Relaxed structures: InAs

In InAs, one In atom in 16 was replaced by B, Ti or Hg. All runs used one cell of 32 atoms, in which the atoms and the lattice relaxed.

InAs (F-43m), relaxed in r2SCAN:
{"group": "F-43m", "cell": {"a": 6.108}, "sites": [["As", "4c", 0.25, 0.25, 0.25], ["In", "4a", 0, 0, 0]]}

InAs (F-43m), relaxed in r2SCAN+D3(BJ):
{"group": "F-43m", "cell": {"a": 6.079}, "sites": [["As", "4c", 0.25, 0.25, 0.25], ["In", "4a", 0, 0, 0]]}

InAs (F-43m), relaxed in HSE06:
{"group": "F-43m", "cell": {"a": 6.109}, "sites": [["As", "4c", 0.25, 0.25, 0.25], ["In", "4a", 0, 0, 0]]}

InAs (F-43m), relaxed in r2SCAN0:
{"group": "F-43m", "cell": {"a": 6.066}, "sites": [["As", "4c", 0.25, 0.25, 0.25], ["In", "4a", 0, 0, 0]]}

B substituting for In in InAs (F-43m), 1 in 16, relaxed in r2SCAN:
{"group": "I-43m", "cell": {"a": 12.043}, "sites": [["As", "8c", 0.104, 0.104, 0.104], ["As", "24g", 0.1227, 0.3712, 0.3712], ["B", "2a", 0, 0, 0], ["In", "6b", 0, 0, 0.5], ["In", "24g", 0.0019, 0.2425, 0.7575]]}

B substituting for In in InAs (F-43m), 1 in 16, relaxed in PBEsol:
{"group": "I-43m", "cell": {"a": 12.0}, "sites": [["As", "8c", 0.1034, 0.1034, 0.1034], ["As", "24g", 0.1225, 0.371, 0.371], ["B", "2a", 0, 0, 0], ["In", "6b", 0, 0, 0.5], ["In", "24g", 0.0019, 0.2421, 0.7579]]}

B substituting for In in InAs (F-43m), 1 in 16, relaxed in r2SCAN+D3(BJ):
{"group": "I-43m", "cell": {"a": 11.985}, "sites": [["As", "8c", 0.104, 0.104, 0.104], ["As", "24g", 0.1227, 0.3712, 0.3712], ["B", "2a", 0, 0, 0], ["In", "6b", 0, 0, 0.5], ["In", "24g", 0.0017, 0.2424, 0.7576]]}

B substituting for In in InAs (F-43m), 1 in 16, relaxed in HSE06:
{"group": "I-43m", "cell": {"a": 12.04}, "sites": [["As", "8c", 0.1039, 0.1039, 0.1039], ["As", "24g", 0.1228, 0.3712, 0.3712], ["B", "2a", 0, 0, 0], ["In", "6b", 0, 0, 0.5], ["In", "24g", 0.002, 0.2424, 0.7576]]}

B substituting for In in InAs (F-43m), 1 in 16, relaxed in r2SCAN0:
{"group": "I-43m", "cell": {"a": 11.961}, "sites": [["As", "8c", 0.1043, 0.1043, 0.1043], ["As", "24g", 0.1229, 0.3713, 0.3713], ["B", "2a", 0, 0, 0], ["In", "6b", 0, 0, 0.5], ["In", "24g", 0.0017, 0.2427, 0.7573]]}

Ti substituting for In in InAs (F-43m), 1 in 16, spin-polarized, relaxed in r2SCAN:
{"group": "I-43m", "cell": {"a": 12.189}, "sites": [["As", "8c", 0.1198, 0.1198, 0.1198], ["As", "24g", 0.1251, 0.3746, 0.3746], ["In", "6b", 0, 0, 0.5], ["In", "24g", 0.0006, 0.249, 0.249], ["Ti", "2a", 0, 0, 0]]}

Ti substituting for In in InAs (F-43m), 1 in 16, spin-polarized, relaxed in PBEsol:
{"group": "I-43m", "cell": {"a": 12.14}, "sites": [["As", "8c", 0.1189, 0.1189, 0.1189], ["As", "24g", 0.1251, 0.3746, 0.3746], ["In", "6b", 0, 0, 0.5], ["In", "24g", 0.0007, 0.2488, 0.2488], ["Ti", "2a", 0, 0, 0]]}

Ti substituting for In in InAs (F-43m), 1 in 16, spin-polarized, relaxed in r2SCAN+D3(BJ):
{"group": "I-43m", "cell": {"a": 12.13}, "sites": [["As", "8c", 0.1198, 0.1198, 0.1198], ["As", "24g", 0.1251, 0.3746, 0.3746], ["In", "6b", 0, 0, 0.5], ["In", "24g", 0.0007, 0.249, 0.249], ["Ti", "2a", 0, 0, 0]]}

Hg substituting for In in InAs (F-43m), 1 in 16, relaxed in r2SCAN:
{"group": "I-43m", "cell": {"a": 12.211}, "sites": [["As", "8c", 0.1247, 0.1247, 0.1247], ["As", "24g", 0.1246, 0.1246, 0.6257], ["Hg", "2a", 0, 0, 0], ["In", "6b", 0, 0, 0.5], ["In", "24g", 0.0016, 0.2495, 0.2495]]}

Hg substituting for In in InAs (F-43m), 1 in 16, relaxed in PBEsol:
{"group": "I-43m", "cell": {"a": 12.166}, "sites": [["As", "8c", 0.1241, 0.1241, 0.1241], ["As", "24g", 0.1246, 0.1246, 0.6258], ["Hg", "2a", 0, 0, 0], ["In", "6b", 0, 0, 0.5], ["In", "24g", 0.0018, 0.2495, 0.2495]]}

Hg substituting for In in InAs (F-43m), 1 in 16, relaxed in r2SCAN+D3(BJ):
{"group": "I-43m", "cell": {"a": 12.151}, "sites": [["As", "8c", 0.1246, 0.1246, 0.1246], ["As", "24g", 0.1246, 0.1246, 0.6257], ["Hg", "2a", 0, 0, 0], ["In", "6b", 0, 0, 0.5], ["In", "24g", 0.0016, 0.2495, 0.2495]]}

Hg substituting for In in InAs (F-43m), 1 in 16, relaxed in HSE06:
{"group": "I-43m", "cell": {"a": 12.214}, "sites": [["As", "8c", 0.1248, 0.1248, 0.1248], ["As", "24g", 0.1246, 0.1246, 0.6257], ["Hg", "2a", 0, 0, 0], ["In", "6b", 0, 0, 0.5], ["In", "24g", 0.0016, 0.2496, 0.2496]]}
